Crystal record: Cu5S (C2/m)

This crystal was modelled from Pd5Se (C2/m) by replacing Se by S, then replacing Pd by Cu.

Structure relaxed by PBEsol in our DFT code. Relaxed separately: the hybrid HSE06 (our DFT code) and r2SCAN (our DFT code).

Computing times, on virtual CPUs of a shared AMD EPYC server
Method | k-points | One run
PBEsol (our DFT code) | 10×10×8 | 64 s on 1 CPU
r2SCAN (our DFT code) | 10×10×8 | 48 s on 1 CPU
mBEEF (VASP) | 10×10×8 | not given
HSE06 (our DFT code) | 8×8×7 | 54 s on 6 CPUs
One run is the wall time to compute the 6-atom cell from scratch, at fixed geometry with those k-points, plus any analysis of its bands, orbitals and charges, which differs between methods.

The cell's proportions changed by 40% as it relaxed. A machine-learned potential finds that this structure, once disturbed, distorts and gains at least 29 meV per atom. The formation energy's elemental references include the S8 molecule. HSE06 tends to make a metal's bands too wide and its moments too large, so a GGA is often nearer to measurement. The density of states is a broadened average over interpolated bands, and can be 20% or more from the value at the Fermi level itself.

Monoclinic, C2/m (No. 12), with a = 8.140 Å, b = 3.458 Å, c = 5.353 Å, β = 109.1°
S 2c (0, 0, 1/2)
Cu 2a (0, 0, 0), 4i (0.670, 0, 0.326), 4i (0.334, 0, 0.158)

At 0 K, PBEsol finds it unstable, with imaginary vibration at the zone centre (down to 87i cm⁻¹). In PBEsol it is unstable against its elements.

Property | Method and value
Formation energy (eV/atom) | PBEsol gives 0.065, HSE06 gives 0.042, r2SCAN gives 0.081
Volume per atom (Å³) | PBEsol gives 11.86, HSE06 gives 12.69, r2SCAN gives 12.28
Bulk modulus (GPa) | PBEsol gives 141, r2SCAN gives 113
Density of states at E_F (states/eV per atom) | PBEsol gives 0.33, HSE06 gives 0.20, r2SCAN gives 0.27
Shear modulus (GPa) | PBEsol gives 33, r2SCAN gives 28
Debye temperature from elasticity (K) | PBEsol gives 295, r2SCAN gives 273
Highest phonon at Γ (cm⁻¹) | PBEsol gives 229, HSE06 gives 222, r2SCAN gives 233

It has no band gap in PBEsol. It has none in HSE06 either. The machine-learned potential SevenNet-l3i5 has no result, as it relaxes the parent to another structure.